Relaxed structures: PtNiSi2

Films of PtNiSi2 with (010) faces were cut to different thicknesses. Each has the bulk's composition, and bare surfaces. The in-plane lattice was held at the bulk's, and all atoms relaxed.

PtNiSi2 (Pmc21), relaxed in PBE:
{"group": "Pmc2_1", "cell": {"a": 3.475, "b": 5.861, "c": 5.409}, "sites": [["Ni", "2a", 0, 0.0513, 0.5045], ["Pt", "2b", 0.5, 0.4312, 0.5008], ["Si", "2a", 0, 0.3117, 0.1756], ["Si", "2b", 0.5, 0.1467, 0.8191]]}

The (010) surface of PtNiSi2 (Pmc21), 5.9 Å film, relaxed in PBE:
8
Lattice="5.4091 0 0 0 3.4749 0 0 0 18.0542" pbc="T T F"
Pt 5.237 1.737 6.729
Si 3.714 0 7.162
Si 1.798 1.737 8.026
Ni 0.069 0 8.795
Ni 2.773 0 9.26
Si 4.502 1.737 10.028
Si 1.01 0 10.892
Pt 2.533 1.737 11.326

The (010) surface of PtNiSi2 (Pmc21), 11.7 Å film, relaxed in PBE:
16
Lattice="5.4091 0 0 0 3.4749 0 0 0 23.9151" pbc="T T F"
Pt 5.201 1.737 6.751
Si 3.652 0 7.163
Si 1.795 1.737 8.021
Ni 0.067 0 8.758
Ni 2.749 0 9.32
Si 4.433 1.737 9.869
Si 0.996 0 10.845
Pt 2.744 1.737 11.576
Pt 0.04 1.737 12.339
Si 3.7 0 13.07
Si 1.729 1.737 14.046
Ni 0.045 0 14.595
Ni 2.771 0 15.158
Si 4.499 1.737 15.894
Si 0.947 0 16.752
Pt 2.496 1.737 17.164

The (010) surface of PtNiSi2 (Pmc21), 17.6 Å film, relaxed in PBE:
24
Lattice="5.4091 0 0 0 3.4749 0 0 0 29.7759" pbc="T T F"
Pt 5.19 1.737 6.754
Si 3.635 0 7.155
Si 1.789 1.737 8.011
Ni 0.05 0 8.758
Ni 2.732 0 9.318
Si 4.418 1.737 9.861
Si 0.98 0 10.846
Pt 2.733 1.737 11.568
Pt 0.031 1.737 12.351
Si 3.687 0 13.064
Si 1.749 1.737 14.027
Ni 0.053 0 14.582
Ni 2.758 0 15.194
Si 4.454 1.737 15.749
Si 0.982 0 16.712
Pt 2.735 1.737 17.425
Pt 0.029 1.737 18.208
Si 3.684 0 18.93
Si 1.713 1.737 19.915
Ni 0.028 0 20.458
Ni 2.754 0 21.018
Si 4.493 1.737 21.765
Si 0.93 0 22.621
Pt 2.485 1.737 23.022
